Relaxed structures: Ru2IrO6

The outermost plane of O on both faces of a (0001) film of Ru2IrO6 was replaced by S or Se. The film has 9 atoms in its cell. They relaxed, at the in-plane lattice that an earlier step gave it.

A (0001) film of Ru2IrO6, about 8 Å thick ({111} on the underlying cubic axes), relaxed in PBEsol (our DFT code):
9
Lattice="3.4255 0 0 -1.7128 2.9666 0 0 0 19.8561" pbc="T T F"
O 1.713 0.989 6.495
Ru 0 1.978 7.152
O 0 0 7.876
O 0 1.978 9.25
Ir 0 0 9.928
O 1.713 0.989 10.607
O 0 0 11.98
Ru 1.713 0.989 12.704
O 0 1.978 13.361

A (0001) film of Ru2IrO6, about 8 Å thick ({111} on the underlying cubic axes), relaxed in r2SCAN (VASP):
9
Lattice="3.4255 0 0 -1.7128 2.9666 0 0 0 19.8561" pbc="T T F"
O 1.713 0.989 6.442
Ru 0 1.978 7.13
O 0 0 7.861
O 0 1.978 9.231
Ir 0 0 9.928
O 1.713 0.989 10.625
O 0 0 11.995
Ru 1.713 0.989 12.726
O 0 1.978 13.414

A (0001) film of Ru2IrO6, about 8 Å thick ({111} on the underlying cubic axes), relaxed in rMS-RPBEl (VASP):
9
Lattice="3.4255 0 0 -1.7128 2.9666 0 0 0 19.8561" pbc="T T F"
O 1.713 0.989 6.407
Ru 0 1.978 7.117
O 0 0 7.857
O 0 1.978 9.229
Ir 0 0 9.928
O 1.713 0.989 10.627
O 0 0 11.999
Ru 1.713 0.989 12.739
O 0 1.978 13.449

A (0001) film of Ru2IrO6, about 8 Å thick ({111} on the underlying cubic axes), with S for the outermost O, relaxed in PBEsol (our DFT code):
9
Lattice="3.4255 0 0 -1.7128 2.9666 0 0 0 19.8641" pbc="T T F"
S 1.713 0.989 5.922
Ru 0 1.978 6.893
O 0 0 7.897
O 0 1.978 9.31
Ir 0 0 9.932
O 1.713 0.989 10.554
O 0 0 11.967
Ru 1.713 0.989 12.971
S 0 1.978 13.942

A (0001) film of Ru2IrO6, about 8 Å thick ({111} on the underlying cubic axes), with S for the outermost O, relaxed in r2SCAN (VASP):
9
Lattice="3.4255 0 0 -1.7128 2.9666 0 0 0 19.8641" pbc="T T F"
S 1.713 0.989 5.855
Ru 0 1.978 6.852
O 0 0 7.873
O 0 1.978 9.297
Ir 0 0 9.932
O 1.713 0.989 10.567
O 0 0 11.991
Ru 1.713 0.989 13.012
S 0 1.978 14.009

A (0001) film of Ru2IrO6, about 8 Å thick ({111} on the underlying cubic axes), with S for the outermost O, relaxed in rMS-RPBEl (VASP):
9
Lattice="3.4255 0 0 -1.7128 2.9666 0 0 0 19.8641" pbc="T T F"
S 1.713 0.989 5.804
Ru 0 1.978 6.827
O 0 0 7.859
O 0 1.978 9.297
Ir 0 0 9.932
O 1.713 0.989 10.567
O 0 0 12.005
Ru 1.713 0.989 13.037
S 0 1.978 14.06

A (0001) film of Ru2IrO6, about 8 Å thick ({111} on the underlying cubic axes), with Se for the outermost O, spin-polarized, relaxed in PBEsol (our DFT code):
9
Lattice="3.4255 0 0 -1.7128 2.9666 0 0 0 19.8641" pbc="T T F"
Se 1.713 0.989 5.503
Ru 0 1.978 6.942
O 0 0 7.813
O 0 1.978 9.284
Ir 0 0 9.932
O 1.713 0.989 10.58
O 0 0 12.052
Ru 1.713 0.989 12.923
Se 0 1.978 14.361

A (0001) film of Ru2IrO6, about 8 Å thick ({111} on the underlying cubic axes), with Se for the outermost O, spin-polarized, relaxed in r2SCAN (VASP):
9
Lattice="3.4255 0 0 -1.7128 2.9666 0 0 0 19.8641" pbc="T T F"
Se 1.713 0.989 5.44
Ru 0 1.978 6.895
O 0 0 7.786
O 0 1.978 9.275
Ir 0 0 9.932
O 1.713 0.989 10.589
O 0 0 12.078
Ru 1.713 0.989 12.969
Se 0 1.978 14.424

A (0001) film of Ru2IrO6, about 8 Å thick ({111} on the underlying cubic axes), with Se for the outermost O, spin-polarized, relaxed in rMS-RPBEl (VASP):
9
Lattice="3.4255 0 0 -1.7128 2.9666 0 0 0 19.8641" pbc="T T F"
Se 1.713 0.989 5.399
Ru 0 1.978 6.859
O 0 0 7.771
O 0 1.978 9.274
Ir 0 0 9.932
O 1.713 0.989 10.59
O 0 0 12.093
Ru 1.713 0.989 13.005
Se 0 1.978 14.465
